Relaxed structures: Au6Sb3Te2Se

In Au6Sb3Te2Se, every Sb atom was replaced by P, As or Bi. Each began in the structure of Au6Sb3Te2Se, and the atoms and the lattice relaxed within its symmetry.

Au6Sb3Te2Se (Cm), relaxed in PBEsol (our DFT code):
{"group": "Cm", "cell": {"a": 7.032, "b": 12.24, "c": 6.742, "beta": 110.55}, "sites": [["Au", "2a", 0.0776, 0, 0.2215], ["Au", "2a", 0.3442, 0, 0.9966], ["Au", "4b", 0.0741, 0.3282, 0.2255], ["Au", "4b", 0.3249, 0.3384, 0.9951], ["Sb", "2a", 0.3052, 0.5, 0.428], ["Sb", "4b", 0.322, 0.1619, 0.45], ["Se", "2a", 0.0839, 0.5, 0.7627], ["Te", "4b", 0.0916, 0.1667, 0.7791]]}

Au6Sb3Te2Se (Cm), relaxed in mBEEF (VASP):
{"group": "Cm", "cell": {"a": 7.004, "b": 12.148, "c": 6.77, "beta": 110.18}, "sites": [["Au", "2a", 0.0886, 0.5, 0.7774], ["Au", "2a", 0.3275, 0, 0.0075], ["Au", "4b", 0.0905, 0.1697, 0.772], ["Au", "4b", 0.3406, 0.3369, 0.005], ["Sb", "2a", 0.3572, 0.5, 0.5722], ["Sb", "4b", 0.3445, 0.1622, 0.5506], ["Se", "2a", 0.0881, 0, 0.2406], ["Te", "4b", 0.0757, 0.3323, 0.2193]]}

Au6Sb3Te2Se (Cm), relaxed in r2SCAN (our DFT code):
{"group": "Cm", "cell": {"a": 7.141, "b": 12.267, "c": 6.83, "beta": 109.96}, "sites": [["Au", "2a", 0.0792, 0, 0.221], ["Au", "2a", 0.3403, 0, 0.9937], ["Au", "4b", 0.077, 0.3302, 0.2289], ["Au", "4b", 0.3265, 0.3371, 0.9992], ["Sb", "2a", 0.3101, 0.5, 0.4216], ["Sb", "4b", 0.3268, 0.16, 0.4523], ["Se", "2a", 0.0686, 0.5, 0.7498], ["Te", "4b", 0.0886, 0.1689, 0.7807]]}

Au6Sb3Te2Se (Cm), relaxed in LDA (SIESTA):
{"group": "Cm", "cell": {"a": 7.139, "b": 12.449, "c": 6.521, "beta": 111.7}, "sites": [["Au", "2a", 0.0889, 0.5, 0.7841], ["Au", "2a", 0.3163, 0, 0.9926], ["Au", "4b", 0.0949, 0.1742, 0.7787], ["Au", "4b", 0.3411, 0.3389, 0.9991], ["Sb", "2a", 0.363, 0.5, 0.5786], ["Sb", "4b", 0.3457, 0.162, 0.5519], ["Se", "2a", 0.0807, 0, 0.2325], ["Te", "4b", 0.0757, 0.3347, 0.2223]]}

Au6P3Te2Se (Cm), relaxed in r2SCAN (our DFT code):
{"group": "Cm", "cell": {"a": 7.493, "b": 11.147, "c": 6.672, "beta": 109.61}, "sites": [["Au", "2a", 0.1248, 0, 0.2442], ["Au", "2a", 0.3163, 0, 0.9589], ["Au", "4b", 0.0835, 0.3485, 0.2627], ["Au", "4b", 0.3241, 0.345, 0.0312], ["P", "2a", 0.3342, 0.5, 0.3254], ["P", "4b", 0.3638, 0.1497, 0.4487], ["Se", "2a", 0.0065, 0.5, 0.6973], ["Te", "4b", 0.0558, 0.186, 0.7986]]}

Au6As3Te2Se (Cm), relaxed in r2SCAN (our DFT code):
{"group": "Cm", "cell": {"a": 7.57, "b": 11.481, "c": 6.725, "beta": 110.13}, "sites": [["As", "2a", 0.3284, 0.5, 0.6424], ["As", "4b", 0.3097, 0.1519, 0.5569], ["Au", "2a", 0.054, 0.5, 0.7709], ["Au", "2a", 0.3507, 0, 0.0402], ["Au", "4b", 0.0853, 0.1538, 0.7538], ["Au", "4b", 0.3399, 0.3419, 0.9711], ["Se", "2a", 0.1549, 0, 0.2916], ["Te", "4b", 0.1031, 0.3159, 0.1914]]}

Au6Bi3Te2Se (Cm), unstable to distortion according to a learned potential, relaxed in mBEEF (VASP):
{"group": "Cm", "cell": {"a": 7.169, "b": 12.416, "c": 6.837, "beta": 110.55}, "sites": [["Au", "2a", 0.075, 0, 0.2077], ["Au", "2a", 0.3394, 0, 0.9931], ["Au", "4b", 0.0717, 0.3299, 0.2143], ["Au", "4b", 0.3254, 0.3369, 0.9947], ["Bi", "2a", 0.3121, 0.5, 0.4253], ["Bi", "4b", 0.3226, 0.1624, 0.4479], ["Se", "2a", 0.0819, 0.5, 0.7771], ["Te", "4b", 0.0941, 0.1673, 0.7957]]}

Au6Bi3Te2Se (Cm), unstable to distortion according to a learned potential, relaxed in r2SCAN (our DFT code):
{"group": "Cm", "cell": {"a": 7.305, "b": 12.539, "c": 6.858, "beta": 110.3}, "sites": [["Au", "2a", 0.0936, 0.5, 0.7924], ["Au", "2a", 0.325, 0, 0.003], ["Au", "4b", 0.0933, 0.1705, 0.7842], ["Au", "4b", 0.3395, 0.3367, 0.0003], ["Bi", "2a", 0.3574, 0.5, 0.5744], ["Bi", "4b", 0.3403, 0.1596, 0.5489], ["Se", "2a", 0.0919, 0, 0.2362], ["Te", "4b", 0.0749, 0.3322, 0.2095]]}

Au6Bi3Te2Se (Cm), unstable to distortion according to a learned potential, relaxed in LDA (SIESTA):
{"group": "Cm", "cell": {"a": 7.326, "b": 12.636, "c": 6.558, "beta": 111.78}, "sites": [["Au", "2a", 0.0727, 0, 0.2005], ["Au", "2a", 0.352, 0, 0.0116], ["Au", "4b", 0.0671, 0.3246, 0.2067], ["Au", "4b", 0.3253, 0.339, 0.0017], ["Bi", "2a", 0.3042, 0.5, 0.4232], ["Bi", "4b", 0.3238, 0.1611, 0.4516], ["Se", "2a", 0.088, 0.5, 0.7778], ["Te", "4b", 0.0933, 0.1648, 0.7876]]}

Au6Bi3Te2Se (Cm), held on the lattice of Au6Sb3Te2Se, relaxed in PBEsol (our DFT code):
{"group": "Cm", "cell": {"a": 7.031, "b": 12.245, "c": 6.741, "beta": 110.56}, "sites": [["Au", "2a", 0.0745, 0, 0.2098], ["Au", "2a", 0.3468, 0, 0.9977], ["Au", "4b", 0.069, 0.3265, 0.213], ["Au", "4b", 0.3232, 0.339, 0.9928], ["Bi", "2a", 0.3056, 0.5, 0.4339], ["Bi", "4b", 0.3233, 0.1621, 0.4554], ["Se", "2a", 0.0899, 0.5, 0.7715], ["Te", "4b", 0.0942, 0.1653, 0.7866]]}

Au6Bi3Te2Se (Cm), held on the lattice of Au6Sb3Te2Se, relaxed in r2SCAN (our DFT code):
{"group": "Cm", "cell": {"a": 7.131, "b": 12.269, "c": 6.834, "beta": 110.01}, "sites": [["Au", "2a", 0.0734, 0, 0.2116], ["Au", "2a", 0.3441, 0, 0.9973], ["Au", "4b", 0.071, 0.328, 0.2152], ["Au", "4b", 0.3253, 0.3381, 0.9953], ["Bi", "2a", 0.3066, 0.5, 0.4345], ["Bi", "4b", 0.3239, 0.1614, 0.4548], ["Se", "2a", 0.0852, 0.5, 0.7649], ["Te", "4b", 0.0932, 0.1663, 0.7848]]}
